Ti3PbO (Cmcm)

Ti3PbO was modelled from Zr3PbO (Cmcm) by replacing Zr by Ti.

How was it computed?
Quantum ESPRESSO relaxed the cell in PBEsol, with GBRV 1.5 ultrasoft PBEsol pseudopotentials, cutoffs of 60 Ry for the orbitals and 480 Ry for the density, and Gaussian smearing of 0.1 eV. A copy was also relaxed with the machine-learned potential SevenNet-0.

Computing times, on virtual CPUs of a shared Intel Xeon server
Method | k-points | One run
PBEsol (Quantum ESPRESSO) | 10×10×4 | 4.2 min on 16 CPUs
SevenNet-0 | n/a | under 1 s on 1 CPU
PBEsol+DMFT (w2dynamics) | 12×12×4 | not given
One run is the wall time to compute the 10-atom cell from scratch, at fixed geometry with those k-points, plus any analysis of its bands, orbitals and charges, which differs between methods. DMFT's k-points and times are for primitive cells, which can have fewer atoms, and one run covers its bands and all the iterations of its loop.

The density of states is a broadened average over interpolated bands, and can be 20% or more from the value at the Fermi level itself.

What does the calculation predict?
Method | Formation energy (eV/atom) | Volume per atom (Å³) | Bulk modulus (GPa) | Density of states at E_F (states/eV per atom)
PBEsol | −1.165 | 15.15 | n/a | 0.81
SevenNet-0 | −1.069 | 15.53 | 128 | n/a

It has no band gap in PBEsol, and the states at the Fermi level are mainly Ti d. Dynamical mean-field theory (PBEsol+DMFT in w2dynamics; U = 4.6 eV and J = 0.57 eV on Ti d; a static U of 8 eV on O p) describes the paramagnet at 600 K. Such results depend on U and J, and some true Mott insulators stay metals. The paramagnet is a Fermi liquid. It has a mass enhancement of 1.3 and no large unscreened d moment.

What is known of its stability?
At 0 K, SevenNet-0 finds no imaginary vibration in a supercell of 80 atoms.

Where are the atoms?
The crystal is orthorhombic (Cmcm). Its primitive cell in POSCAR format:
Ti3PbO
1.0
1.6031 -5.7555 0
1.6031 5.7555 0
0 0 8.2094
O Ti Pb
2 6 2
Direct
0 0 0
0 0 0.5
0.969 0.031 0.25
0.031 0.969 0.75
0.6103 0.3897 0.0425
0.3897 0.6103 0.9575
0.3897 0.6103 0.5425
0.6103 0.3897 0.4575
0.2577 0.7423 0.25
0.7423 0.2577 0.75